Computed properties of Co6Al2BC (R-3m)

Co6Al2BC was built from Zr3AlC (Pm-3m) by making a 2 + 2 superlattice of C and B (111) planes (on the ordered crystal's own axes), then replacing Zr by Co.

Method
VASP relaxed the cell in r2SCAN, with PBE PAW potentials (B, C, Al, Co), a 520 eV cutoff, Gaussian smearing of 0.1 eV. A copy was also relaxed with PBEsol (VASP) and the machine-learned potential PET-OMat-S.

Computing times, on virtual CPUs of a shared Intel Xeon server
Method | k-points | One run
r2SCAN (VASP) | 7×7×7 | not given
r2SCAN (GPAW) | 7×7×7 | 51 min on 8 CPUs
PBEsol (VASP) | 7×7×7 | not given
HLE17 (VASP) | 7×7×7 | not given
PET-OMat-S | n/a | under 1 s on 1 CPU
PBEsol+DMFT (w2dynamics) | 8×8×8 | not given
One run is the wall time to compute the 20-atom cell from scratch, at fixed geometry with those k-points, plus any analysis of its bands, orbitals and charges, which differs between methods. DMFT's k-points and times are for primitive cells, which can have fewer atoms, and one run covers its bands and all the iterations of its loop.

r2SCAN tends to overstate a metal's moments. The formation energy's elemental references include diamond-cubic C. The spins were started parallel, and another order may lie lower.

Structure
data_Co6Al2BC
_symmetry_space_group_name_H-M 'R-3m'
_symmetry_Int_Tables_number 166
_cell_length_a 5.282
_cell_length_b 5.282
_cell_length_c 25.913
_cell_angle_alpha 90
_cell_angle_beta 90
_cell_angle_gamma 120
loop_
_atom_site_label
_atom_site_fract_x
_atom_site_fract_y
_atom_site_fract_z
B1 0 0 0.124
C1 0 0 0.374
Al1 0 0 0.248
Al2 0 0 0.5
Al3 0 0 0
Co1 0.1693 0.3386 0.082
Co2 0 0.5 0.5
Co3 0 0.5 0

Properties
Property | r2SCAN | PBEsol | PET-OMat-S
Formation energy (eV/atom) | −0.167 | −0.308 | −0.272
Spin moment per atom (μB) | 0.51 | 0.09 | n/a
Volume per atom (Å³) | 10.43 | 10.14 | 10.46
Bulk modulus (GPa) | n/a | n/a | 212

It has no band gap in r2SCAN, and the states at the Fermi level are mainly Co d. Dynamical mean-field theory (PBEsol+DMFT in w2dynamics; U = 7.3 eV and J = 0.88 eV on Co d) describes the paramagnet at 600 K. Such results depend on U and J. The paramagnet is a Fermi liquid. It has a mass enhancement of 1.7 and no large unscreened d moment.

Stability
At 0 K, PET-OMat-S finds no imaginary vibration in a supercell of 80 atoms.